Relaxed structures: YCo2Ge2

One point defect at a time was put into YCo2Ge2: Co vacancy; Co-on-Ge antisite; Y vacancy. The perfect cell has 25 atoms. Its lattice was held, and the atoms relaxed.

A neutral Co vacancy in YCo2Ge2 (I4/mmm), 25-atom cell, relaxed in PBEsol:
{"group": "I-4", "cell": {"a": 8.725, "c": 10.015}, "sites": [["Co", "2d", 0, 0.5, 0.75], ["Co", "8g", 0.1028, 0.8093, 0.2474], ["Co", "8g", 0.1052, 0.799, 0.7518], ["Ge", "4e", 0, 0, 0.3723], ["Ge", "8g", 0.0916, 0.3201, 0.1459], ["Ge", "8g", 0.0967, 0.3019, 0.8765], ["Y", "2a", 0, 0, 0], ["Y", "8g", 0.1033, 0.2983, 0.5021]]}

A neutral Co-on-Ge antisite in YCo2Ge2 (I4/mmm), 25-atom cell, relaxed in PBEsol:
{"group": "I4", "cell": {"a": 8.725, "c": 10.015}, "sites": [["Co", "2a", 0, 0, 0.2078], ["Co", "4b", 0, 0.5, 0.3499], ["Co", "8c", 0.0956, 0.8092, 0.3472], ["Co", "8c", 0.0972, 0.8, 0.8499], ["Ge", "2a", 0, 0, 0.9802], ["Ge", "8c", 0.0998, 0.3, 0.4711], ["Ge", "8c", 0.1031, 0.3007, 0.7306], ["Y", "2a", 0, 0, 0.6011], ["Y", "8c", 0.0982, 0.2944, 0.104]]}

A neutral Y vacancy in YCo2Ge2 (I4/mmm), 25-atom cell, relaxed in PBEsol:
{"group": "I4/m", "cell": {"a": 8.725, "c": 10.015}, "sites": [["Co", "4d", 0, 0.5, 0.25], ["Co", "16i", 0.1016, 0.798, 0.2555], ["Ge", "4e", 0, 0, 0.3727], ["Ge", "16i", 0.0961, 0.293, 0.1278], ["Y", "8h", 0.098, 0.3028, 0.5]]}
